Relaxed structures: ZnGeSn2O6

In ZnGeSn2O6, one Zn atom in 4 was replaced by Al or Cu. All runs used one cell of 40 atoms, in which the atoms and the lattice relaxed.

ZnGeSn2O6 (R3), relaxed in HSE06:
{"group": "R3", "cell": {"a": 5.408, "c": 14.105}, "sites": [["Ge", "3a", 0, 0, 0.2247], ["O", "9b", 0.0145, 0.3695, 0.7596], ["O", "9b", 0.022, 0.6174, 0.2628], ["Sn", "3a", 0, 0, 0.0015], ["Sn", "3a", 0, 0, 0.4972], ["Zn", "3a", 0, 0, 0.7123]]}

Al substituting for Zn in ZnGeSn2O6 (R3), 1 in 4, relaxed in r2SCAN (doubtful: the cells may differ in a second way, such as a distortion that only some of them made, so their differences needn't come from the stated change):
{"group": "R3", "cell": {"a": 10.828, "c": 14.306}, "sites": [["Al", "3a", 0, 0, 0.306], ["Ge", "3a", 0, 0, 0.7804], ["Ge", "9b", 0.1572, 0.8107, 0.1044], ["O", "9b", 0.0006, 0.1361, 0.401], ["O", "9b", 0.002, 0.8409, 0.2519], ["O", "9b", 0.0097, 0.3409, 0.91], ["O", "9b", 0.0165, 0.8572, 0.8977], ["O", "9b", 0.0211, 0.2104, 0.7331], ["O", "9b", 0.0336, 0.6924, 0.4153], ["O", "9b", 0.1662, 0.6914, 0.238], ["O", "9b", 0.187, 0.0798, 0.0612], ["Sn", "3a", 0, 0, 0.5173], ["Sn", "3a", 0, 0, 0.9959], ["Sn", "9b", 0.0059, 0.4894, 0.9976], ["Sn", "9b", 0.1701, 0.3423, 0.8352], ["Zn", "9b", 0.1672, 0.8255, 0.6175]]}

Al substituting for Zn in ZnGeSn2O6 (R3), 1 in 4, relaxed in PBEsol (doubtful: this method may have relaxed the cell to another structure than the given one):
{"group": "R3", "cell": {"a": 10.799, "c": 14.327}, "sites": [["Al", "3a", 0, 0, 0.3031], ["Ge", "3a", 0, 0, 0.7794], ["Ge", "9b", 0.0003, 0.502, 0.7758], ["O", "9b", 0.0037, 0.8399, 0.2439], ["O", "9b", 0.0062, 0.3482, 0.9075], ["O", "9b", 0.0104, 0.849, 0.9052], ["O", "9b", 0.0113, 0.6945, 0.7369], ["O", "9b", 0.0121, 0.2028, 0.7369], ["O", "9b", 0.0191, 0.1446, 0.3957], ["O", "9b", 0.1691, 0.6802, 0.2409], ["O", "9b", 0.1785, 0.0334, 0.0665], ["Sn", "3a", 0, 0, 0.5096], ["Sn", "3a", 0, 0, 0.9958], ["Sn", "9b", 0.0003, 0.4996, 0.9978], ["Sn", "9b", 0.1672, 0.3382, 0.8368], ["Zn", "9b", 0.1673, 0.3369, 0.6229]]}

Al substituting for Zn in ZnGeSn2O6 (R3), 1 in 4, relaxed in HSE06 (doubtful: the cells may differ in a second way, such as a distortion that only some of them made, so their differences needn't come from the stated change):
{"group": "R3", "cell": {"a": 10.813, "c": 14.302}, "sites": [["Al", "3a", 0, 0, 0.3059], ["Ge", "3a", 0, 0, 0.7817], ["Ge", "9b", 0.1567, 0.8101, 0.1048], ["O", "9b", 0.0009, 0.1363, 0.4004], ["O", "9b", 0.0015, 0.84, 0.2516], ["O", "9b", 0.0104, 0.3418, 0.91], ["O", "9b", 0.0179, 0.8585, 0.8977], ["O", "9b", 0.0205, 0.2115, 0.7333], ["O", "9b", 0.0341, 0.693, 0.4153], ["O", "9b", 0.1672, 0.6925, 0.2376], ["O", "9b", 0.1866, 0.0808, 0.0616], ["Sn", "3a", 0, 0, 0.5164], ["Sn", "3a", 0, 0, 0.9963], ["Sn", "9b", 0.0063, 0.4896, 0.9975], ["Sn", "9b", 0.1693, 0.3424, 0.8352], ["Zn", "9b", 0.1672, 0.8257, 0.6178]]}

Cu substituting for Zn in ZnGeSn2O6 (R3), 1 in 4, spin-polarized, relaxed in r2SCAN:
{"group": "R3", "cell": {"a": 10.841, "c": 14.107}, "sites": [["Cu", "3a", 0, 0, 0.2527], ["Ge", "3a", 0, 0, 0.7705], ["Ge", "9b", 0.1503, 0.3355, 0.1167], ["O", "9b", 0.0039, 0.8196, 0.2446], ["O", "9b", 0.0044, 0.8486, 0.9081], ["O", "9b", 0.0115, 0.2038, 0.7349], ["O", "9b", 0.012, 0.3587, 0.8993], ["O", "9b", 0.0154, 0.7094, 0.7343], ["O", "9b", 0.0204, 0.1673, 0.4138], ["O", "9b", 0.1732, 0.1534, 0.5735], ["O", "9b", 0.1795, 0.0303, 0.0721], ["Sn", "3a", 0, 0, 0.4998], ["Sn", "3a", 0, 0, 0.9997], ["Sn", "9b", 0.0021, 0.5042, 0], ["Sn", "9b", 0.0034, 0.5082, 0.5033], ["Zn", "9b", 0.006, 0.5038, 0.288]]}

Cu substituting for Zn in ZnGeSn2O6 (R3), 1 in 4, spin-polarized, relaxed in PBEsol:
{"group": "R3", "cell": {"a": 10.818, "c": 14.158}, "sites": [["Cu", "3a", 0, 0, 0.2506], ["Ge", "3a", 0, 0, 0.7778], ["Ge", "9b", 0.1635, 0.3348, 0.1187], ["O", "9b", 0.0043, 0.8485, 0.9067], ["O", "9b", 0.0091, 0.3235, 0.2372], ["O", "9b", 0.0093, 0.6964, 0.7369], ["O", "9b", 0.0103, 0.824, 0.2398], ["O", "9b", 0.0131, 0.1613, 0.4121], ["O", "9b", 0.016, 0.2017, 0.7335], ["O", "9b", 0.1758, 0.6875, 0.2383], ["O", "9b", 0.1808, 0.0323, 0.0705], ["Sn", "3a", 0, 0, 0.0007], ["Sn", "3a", 0, 0, 0.5008], ["Sn", "9b", 0.002, 0.5043, 0.5035], ["Sn", "9b", 0.0041, 0.5003, 0.0013], ["Zn", "9b", 0.0033, 0.5025, 0.2878]]}

Cu substituting for Zn in ZnGeSn2O6 (R3), 1 in 4, spin-polarized, relaxed in HSE06:
{"group": "R3", "cell": {"a": 10.822, "c": 14.101}, "sites": [["Cu", "3a", 0, 0, 0.2509], ["Ge", "3a", 0, 0, 0.7728], ["Ge", "9b", 0.1513, 0.3348, 0.1196], ["O", "9b", 0.0055, 0.8502, 0.9074], ["O", "9b", 0.0079, 0.8172, 0.2417], ["O", "9b", 0.0122, 0.2046, 0.7346], ["O", "9b", 0.0128, 0.3595, 0.8989], ["O", "9b", 0.0142, 0.7082, 0.7348], ["O", "9b", 0.02, 0.1673, 0.4144], ["O", "9b", 0.1748, 0.1525, 0.5725], ["O", "9b", 0.1787, 0.0301, 0.0724], ["Sn", "3a", 0, 0, 0.0004], ["Sn", "3a", 0, 0, 0.4994], ["Sn", "9b", 0.0027, 0.5037, 0.0009], ["Sn", "9b", 0.0029, 0.5078, 0.5032], ["Zn", "9b", 0.0061, 0.5047, 0.2881]]}
